Relaxed structures: ZrAs

In ZrAs, every As atom was replaced by N or Si. Each began in the structure of ZrAs, and the atoms and the lattice relaxed within its symmetry.

ZrAs (Fm-3m), relaxed in PBE (GPAW):
{"group": "Fm-3m", "cell": {"a": 5.464}, "sites": [["As", "4a", 0, 0, 0], ["Zr", "4b", 0, 0, 0.5]]}

ZrSi (Fm-3m), relaxed in PBE (GPAW):
{"group": "Fm-3m", "cell": {"a": 5.396}, "sites": [["Si", "4a", 0, 0, 0], ["Zr", "4b", 0, 0, 0.5]]}

ZrSi (Fm-3m), held on the lattice of ZrAs, relaxed in PBE (GPAW):
{"group": "Fm-3m", "cell": {"a": 5.464}, "sites": [["Si", "4a", 0, 0, 0], ["Zr", "4b", 0, 0, 0.5]]}
